Triclinic C13H6Te12 from first principles

This crystal was built from C13H6S12 (P-1) by replacing S by Te.

The geometry is from rVV10 (our DFT code, 420 eV cutoff) under symmetry constraints.

Computing times, on virtual CPUs of a shared AMD EPYC server
Method | k-points | One run
rVV10 (our DFT code) | 5×3×2 | 97 s on 6 CPUs
TM (VASP) | 5×3×2 | not given
HSE06+D3(BJ) (VASP) | 6×4×2 | not given
One run is the wall time to compute the 62-atom cell from scratch, at fixed geometry with those k-points, plus any analysis of its bands, orbitals and charges, which differs between methods. HSE06+D3(BJ) (VASP) takes its exact exchange from every second k-point along each axis.

The formation energy's elemental references include diamond-cubic C. The density of states is a broadened average over interpolated bands, and can be 20% or more from the value at the Fermi level itself.

Formation energy (eV/atom): rVV10 gives 0.535
Volume per atom (Å³): rVV10 gives 20.78
Density of states within 0.4 eV of E_F (states/eV per atom): rVV10 gives 0.13

It has no band gap in rVV10, and the states at the Fermi level are mainly Te p and C p. r2SCAN+D3(BJ) in the program VASP has no result, as its relaxation didn't settle in 14 steps.

In rVV10 it is unstable against its elements.

The crystal is triclinic (P-1). Its primitive cell in POSCAR format:
C13H6Te12
1.0
7.0514 -0.0201 -0.1271
3.484 9.6632 -0.3688
2.3238 0.6197 18.8261
H C Te
12 26 24
Direct
0.7336 0.0436 0.936
0.2664 0.9564 0.064
0.676 0.1467 0.0152
0.324 0.8533 0.9848
0.2453 0.3641 0.2009
0.7547 0.6359 0.7991
0.0051 0.4806 0.1143
0.9949 0.5194 0.8857
0.1454 0.3611 0.0457
0.8546 0.6389 0.9543
0.3942 0.3875 0.1225
0.6058 0.6125 0.8775
0.0689 0.6789 0.5314
0.9311 0.3211 0.4686
0.8897 0.2835 0.8378
0.1103 0.7165 0.1622
0.0401 0.1333 0.217
0.9599 0.8667 0.783
0.9064 0.5153 0.6436
0.0936 0.4847 0.3564
0.8687 0.7297 0.5265
0.1313 0.2703 0.4735
0.0384 0.8886 0.4111
0.9616 0.1114 0.5889
0.6919 0.3292 0.8284
0.3081 0.6708 0.1716
0.8755 0.435 0.6983
0.1245 0.565 0.3017
0.2406 0.08 0.2228
0.7594 0.92 0.7772
0.0681 0.97 0.3568
0.9319 0.03 0.6432
0.2861 0.3372 0.1447
0.7139 0.6628 0.8553
0.7146 0.145 0.9578
0.2854 0.855 0.0422
0.1047 0.374 0.103
0.8953 0.626 0.897
0.6592 0.6567 0.593
0.3408 0.3433 0.407
0.28 0.7486 0.4648
0.72 0.2514 0.5352
0.8296 0.1128 0.3032
0.1704 0.8872 0.6968
0.1123 0.2989 0.7549
0.8877 0.7011 0.2451
0.7439 0.8872 0.4515
0.2561 0.1128 0.5485
0.199 0.5132 0.6017
0.801 0.4868 0.3983
0.5808 0.4264 0.7324
0.4192 0.5736 0.2676
0.3591 0.9763 0.3161
0.6409 0.0237 0.6839
0.4628 0.1144 0.146
0.5372 0.8856 0.854
0.9942 0.1919 0.9365
0.0058 0.8081 0.0635
0.9064 0.2462 0.127
0.0936 0.7538 0.873
0.472 0.3035 0.9095
0.528 0.6965 0.0905